Computed properties of RuCoNi2Si8 (P2/m)

The starting structure is that of NiSi2 (Fm-3m), with 1/4 of the Ni replaced by Ru and 1/4 of the Ni replaced by Co in one ordered arrangement.

How was it computed?
We optimised the atoms and lattice with plane-wave LDA, keeping the symmetry. For comparison we relaxed it with the machine-learned potential PET-OMat-S and r2SCAN.

Computing times, on virtual CPUs of a shared Intel Xeon (Granite Rapids) server
Method | k-points | One run
LDA | 6×9×6 | 2.5 min on 1 CPU
r2SCAN | 6×9×6 | 2.5 min on 2 CPUs
PET-OMat-S | n/a | under 1 s on 1 CPU
One run is the wall time to compute the 12-atom cell from scratch, at fixed geometry with those k-points, plus any analysis of its bands, orbitals and charges, which differs between methods.

The density of states is a broadened average over interpolated bands, and can be 20% or more from the value at the Fermi level itself. The properties listed below are for a state with no moment on Co or Ni.

Where are the atoms?
The crystal is monoclinic, P2/m (No. 10), with a = 6.637 Å, b = 3.772 Å, c = 6.639 Å, β = 110.2°. Its sites are Si 2n (0.869, 1/2, 0.123), 2n (0.629, 1/2, 0.363), 2m (0.376, 0, 0.115), 2m (0.118, 0, 0.372); Co 1e (1/2, 1/2, 0); Ni 1a (0, 0, 0), 1f (0, 1/2, 1/2); Ru 1g (1/2, 0, 1/2).

What is known of its stability?
At 0 K, LDA finds no imaginary vibration at the zone centre.

What does the calculation predict?
Property | LDA | PET-OMat-S | r2SCAN
Formation energy (eV/atom) | −0.497 | −0.374 | −0.378
Volume per atom (Å³) | 13.00 | 13.69 | 13.27
Bulk modulus (GPa) | 178 | 160 | n/a
Density of states within 0.4 eV of E_F (states/eV per atom) | 0.26 | n/a | 0.23
Shear modulus (GPa) | 65 | 40 | n/a
Highest phonon at Γ (cm⁻¹) | 421 | 379 | n/a

It has no band gap in LDA. The tight-binding model GFN1-xTB has no result, as it relaxes the parent to another structure.